C10H8BrAs3O2 (P21/m)

C10H8BrAs3O2 was built from C10H8BrN3O2 (P21/m) by replacing N by As.

Method
The geometry is from r2SCAN+D3(BJ) (our DFT code, 500 eV cutoff) under symmetry constraints. Single-point runs followed with the hybrid HSE06+D3(BJ) (our DFT code).

Computing times, on virtual CPUs of a shared AMD EPYC server
Method | k-points | One run
r2SCAN+D3(BJ) (our DFT code) | 3×3×2 | 45 s on 2 CPUs
r2SCAN+D3(BJ) (VASP) | 3×3×2 | not given
r2SCAN+rVV10 (VASP) | 3×3×2 | not given
TASK (VASP) | 3×3×2 | not given
B1WC (VASP) | 2×2×1 | not given
HSE06+D3(BJ) (our DFT code) | 3×3×2 | 2.2 min on 4 CPUs
One run is the wall time to compute the 48-atom cell from scratch, at fixed geometry with those k-points, plus any analysis of its bands, orbitals and charges, which differs between methods. Semilocal runs correct the energies, forces and stresses of HSE06+D3(BJ) (our DFT code) for a coarse k-mesh, and a single run's time leaves them out.

An atom moved by 1.4 Å as the cell relaxed, so its bonds may not be those that it was built with. A machine-learned potential finds that this structure, once disturbed, distorts and gains at least 60 meV per atom. The formation energy's elemental references include the Br2 molecule and diamond-cubic C. The HSE06+D3(BJ) k-mesh is coarse, which can put its gap about 0.05 eV off.

Structure
The crystal is monoclinic, P21/m (No. 11), with a = 7.691 Å, b = 6.815 Å, c = 12.051 Å, β = 100.4°. Its sites are H 4f (0.005, 0.066, 0.2056), 4f (0.785, 0.065, 0.0289), 2e (0.323, 1/4, 0.0617), 2e (0.380, 1/4, 0.8113), 4f (0.425, 0.620, 0.1382); C 2e (0.014, 3/4, 0.2161), 4f (0.046, 0.071, 0.8326), 4f (0.168, 0.073, 0.9328), 2e (0.227, 1/4, 0.9836), 2e (0.439, 3/4, 0.3021), 2e (0.478, 3/4, 0.1854), 2e (0.557, 1/4, 0.4711), 2e (0.738, 1/4, 0.5112); As 2e (0.217, 3/4, 0.3341), 2e (0.388, 1/4, 0.5697), 2e (0.452, 1/4, 0.3195); O 2e (0.563, 1/4, 0.2168), 2e (0.237, 1/4, 0.2990); Br 2e (0.080, 3/4, 0.5736).

Stability
At 0 K, rVV10 in our DFT code finds it unstable, with imaginary vibration at the zone centre (down to 143i cm⁻¹). In r2SCAN+D3(BJ) it is unstable against its elements.

Properties
Method | Band gap (eV) | Formation energy (eV/atom) | Volume per atom (Å³) | Harmonic-mean electron mass (m_e)
r2SCAN+D3(BJ) | 1.71 | 0.053 | 12.94 | 3.185
HSE06+D3(BJ) | 2.19 | n/a | n/a | 3.089

In r2SCAN+D3(BJ) the gap is indirect; the valence edge is mainly As p; the conduction edge is mainly As p, C p and O p. The machine-learned potential MACE-MPA-0+D3(BJ) has no result, as it relaxes the crystal to another structure.